Triclinic HfZrTiTe3S3 from first principles

This crystal was derived from HfZrTiS6 (R3; itself made from HfS2 by substitution) by replacing 50% of the S by Te in an ordered pattern.

Our DFT code relaxed the cell in r2SCAN+D3(BJ), with our DFT code's soft PAW datasets, plane waves to 500 eV, Gaussian smearing of 0.1 eV. A copy was also relaxed with the hybrid HSE06+D3(BJ) (our DFT code) and rVV10 (our DFT code).

Computing times, on virtual CPUs of a shared AMD EPYC server
Method | k-points | One run
r2SCAN+D3(BJ) (our DFT code) | 6×6×6 | 2.6 min on 2 CPUs
rVV10 (our DFT code) | 6×6×6 | 3 min on 1 CPU
r2SCAN+rVV10 (VASP) | 6×6×6 | not given
SCAN+rVV10 (VASP) | 6×6×6 | not given
HSE06+D3(BJ) (our DFT code) | 6×6×6 | 2.6 min on 8 CPUs
One run is the wall time to compute the 9-atom cell from scratch, at fixed geometry with those k-points, plus any analysis of its bands, orbitals and charges, which differs between methods.

The formation energy's elemental references include the S8 molecule. HSE06+D3(BJ) (our DFT code): In tests on layered crystals, this functional made a layer's own lattice about 1% too small, and put the layers about 3% too close. HSE06+D3(BJ) tends to make a metal's bands too wide and its moments too large, so a GGA is often nearer to measurement. The density of states is a broadened average over interpolated bands, and can be 20% or more from the value at the Fermi level itself.

data_HfZrTiTe3S3
_symmetry_space_group_name_H-M 'P1'
_symmetry_Int_Tables_number 1
_cell_length_a 6.467
_cell_length_b 6.469
_cell_length_c 7.308
_cell_angle_alpha 87.9
_cell_angle_beta 65.23
_cell_angle_gamma 60.47
loop_
_atom_site_label
_atom_site_fract_x
_atom_site_fract_y
_atom_site_fract_z
Te1 0.1772 0.5858 0.7132
Te2 0.4971 0.0724 0.2745
S1 0.7946 0.2634 0.7872
S2 0.2052 0.7089 0.1974
S3 0.4572 0.9667 0.7878
Te3 0.8463 0.4121 0.2736
Ti1 0.3507 0.3295 0.9894
Zr1 0.6582 0.6618 0.9838
Hf1 0.0134 0.9994 0.9931

At 0 K, r2SCAN+D3(BJ) finds no imaginary vibration at the zone centre. Its r2SCAN+D3(BJ) energy of mixing from HfZrTiS6 and HfZrTiTe6 in the R3 structure is +14 meV/atom.

Property | r2SCAN+D3(BJ) | HSE06+D3(BJ) | rVV10
Formation energy (eV/atom) | −1.346 | −1.330 | −1.159
Volume per atom (Å³) | 26.21 | 24.22 | 26.72
Density of states within 0.4 eV of E_F (states/eV per atom) | 0.20 | 0.10 | 0.33

It has no band gap in r2SCAN+D3(BJ). It has none in HSE06+D3(BJ) either.